Relaxed structures: ScB2

In ScB2, one Sc atom in 8 was replaced by Ca or Ru. All runs used one cell of 24 atoms, in which the atoms and the lattice relaxed.

Ca substituting for Sc in ScB2 (P6/mmm), 1 in 8, relaxed in r2SCAN:
{"group": "P6/mmm", "cell": {"a": 6.318, "c": 7.152}, "sites": [["B", "4h", "1/3", "2/3", 0.2521], ["B", "12o", 0.1685, 0.337, 0.2565], ["Ca", "1a", 0, 0, 0], ["Sc", "1b", 0, 0, 0.5], ["Sc", "3f", 0, 0.5, 0], ["Sc", "3g", 0, 0.5, 0.5]]}

Ca substituting for Sc in ScB2 (P6/mmm), 1 in 8, relaxed in PBEsol:
{"group": "P6/mmm", "cell": {"a": 6.282, "c": 7.071}, "sites": [["B", "4h", "1/3", "2/3", 0.2523], ["B", "12o", 0.1683, 0.3367, 0.2566], ["Ca", "1a", 0, 0, 0], ["Sc", "1b", 0, 0, 0.5], ["Sc", "3f", 0, 0.5, 0], ["Sc", "3g", 0, 0.5, 0.5]]}

Ca substituting for Sc in ScB2 (P6/mmm), 1 in 8, relaxed in r2SCAN+D3(BJ)-ATM:
{"group": "P6/mmm", "cell": {"a": 6.301, "c": 7.127}, "sites": [["B", "4h", "1/3", "2/3", 0.252], ["B", "12o", 0.1685, 0.3369, 0.2565], ["Ca", "1a", 0, 0, 0], ["Sc", "1b", 0, 0, 0.5], ["Sc", "3f", 0, 0.5, 0], ["Sc", "3g", 0, 0.5, 0.5]]}

Ru substituting for Sc in ScB2 (P6/mmm), 1 in 8, relaxed in r2SCAN:
{"group": "P6/mmm", "cell": {"a": 6.21, "c": 6.976}, "sites": [["B", "4h", "1/3", "2/3", 0.2412], ["B", "12o", 0.1644, 0.3289, 0.2486], ["Ru", "1a", 0, 0, 0], ["Sc", "1b", 0, 0, 0.5], ["Sc", "3f", 0, 0.5, 0], ["Sc", "3g", 0, 0.5, 0.5]]}

Ru substituting for Sc in ScB2 (P6/mmm), 1 in 8, relaxed in PBEsol:
{"group": "P6/mmm", "cell": {"a": 6.183, "c": 6.883}, "sites": [["B", "4h", "1/3", "2/3", 0.2413], ["B", "12o", 0.1646, 0.3293, 0.2481], ["Ru", "1a", 0, 0, 0], ["Sc", "1b", 0, 0, 0.5], ["Sc", "3f", 0, 0.5, 0], ["Sc", "3g", 0, 0.5, 0.5]]}

Ru substituting for Sc in ScB2 (P6/mmm), 1 in 8, relaxed in r2SCAN+D3(BJ)-ATM:
{"group": "P6/mmm", "cell": {"a": 6.195, "c": 6.953}, "sites": [["B", "4h", "1/3", "2/3", 0.2412], ["B", "12o", 0.1645, 0.3289, 0.2486], ["Ru", "1a", 0, 0, 0], ["Sc", "1b", 0, 0, 0.5], ["Sc", "3f", 0, 0.5, 0], ["Sc", "3g", 0, 0.5, 0.5]]}
